Crystal record: KSi3VO9 (P-6c2)

The starting structure is that of KCoP3O9 (P-6c2), with Co replaced by V, and P replaced by Si.

VASP relaxed the atoms and the lattice in PBE+U, with PBE PAW potentials (O, Si, K_sv, V_pv), a 520 eV cutoff, Gaussian smearing of 0.05 eV, U = 3.25 eV on V d and 4×4×3 k-points along the computed cell's own vectors. r2SCAN was run once at that geometry, with no U, from the same starting spins. The spins are collinear and spin–orbit coupling is left out, so no moment has an orbital part. An atom's moment is the part within a sphere round it, so the atoms' moments needn't add up to the cell's.

Computing times, on virtual CPUs of a shared Intel Xeon server
Method | k-points | Work | Runs | Total CPU time
PBE+U (VASP) | 4×4×3 | 1 cell of 28 atoms, relaxed | 3 | 67 min
r2SCAN (VASP) | 4×4×3 | 1 cell of 28 atoms, fixed geometry | 1 | 39 min
A total includes any relaxation, mostly from another method's geometry, and further runs for band edges, spin states, other properties or references, whose cells and meshes can differ.

The PBE+U formation energy is against the pure elements, each relaxed by the same method but with no U on V. It includes the fitted corrections of Wang et al. (2021) that the Materials Project uses: −0.687 eV for each O and −1.700 eV for each V. In a test on known compounds, such values lay typically 0.05 eV per atom from measured enthalpies, and over 0.18 in one case of ten. It doesn't show whether the crystal is stable against other compounds.

Property | Method and value
Net spin moment of the 28-atom cell | PBE+U gives 0.00 μB, r2SCAN gives 0.00 μB
Formation energy | PBE+U gives −2.908 eV/atom
Volume | PBE+U gives 13.64 Å³ per atom

In PBE+U the state given has no atom with a moment of 0.1 μB or more, and a gap at the computed k-points. Its spins started with sizes of 3 μB on V. The crystal was first relaxed from a start with parallel spins, and one other pattern of signs was then tried at that geometry. That ended with much the same moments as the first. An order that wasn't tried may lie lower. The relaxation kept the symmetry of the atoms and their starting spins. Any distortions of under 0.02 Å were then averaged out.

The crystal is hexagonal (P-6c2). Its 28-atom cell in JSON:
{"lattice_angstrom": [[6.7477, 0.0, 0.0], [-3.3738, 5.8436, 0.0], [0.0, 0.0, 9.6863]], "species": ["O", "O", "O", "O", "O", "O", "O", "O", "O", "O", "O", "O", "O", "O", "O", "O", "O", "O", "Si", "Si", "Si", "Si", "Si", "Si", "K", "K", "V", "V"], "fractional": [[0.8134, 0.0679, 0.25], [0.9321, 0.7455, 0.25], [0.2545, 0.1866, 0.25], [0.8134, 0.7455, 0.75], [0.9321, 0.1866, 0.75], [0.2545, 0.0679, 0.75], [0.5637, 0.6675, 0.1115], [0.3325, 0.8962, 0.1115], [0.1038, 0.4363, 0.1115], [0.5637, 0.6675, 0.3885], [0.3325, 0.8962, 0.3885], [0.1038, 0.4363, 0.3885], [0.5637, 0.8962, 0.6115], [0.3325, 0.4363, 0.6115], [0.1038, 0.6675, 0.6115], [0.5637, 0.8962, 0.8885], [0.3325, 0.4363, 0.8885], [0.1038, 0.6675, 0.8885], [0.7118, 0.7891, 0.25], [0.2109, 0.9227, 0.25], [0.0773, 0.2882, 0.25], [0.7118, 0.9227, 0.75], [0.2109, 0.2882, 0.75], [0.0773, 0.7891, 0.75], [0.6667, 0.3333, 0.5], [0.6667, 0.3333, 0.0], [0.3333, 0.6667, 0.0], [0.3333, 0.6667, 0.5]]}

Spin moments in μB, in the same order of atoms:
PBE+U: 0.00 0.00 0.00 0.00 0.00 0.00 0.00 0.00 0.00 0.00 0.00 0.00 0.00 0.00 0.00 0.00 0.00 0.00 0.00 0.00 0.00 0.00 0.00 0.00 0.00 0.00 0.00 0.00
r2SCAN: 0.00 0.00 0.00 0.00 0.00 0.00 0.00 0.00 0.00 0.00 0.00 0.00 0.00 0.00 0.00 0.00 0.00 0.00 0.00 0.00 0.00 0.00 0.00 0.00 0.00 0.00 0.00 0.00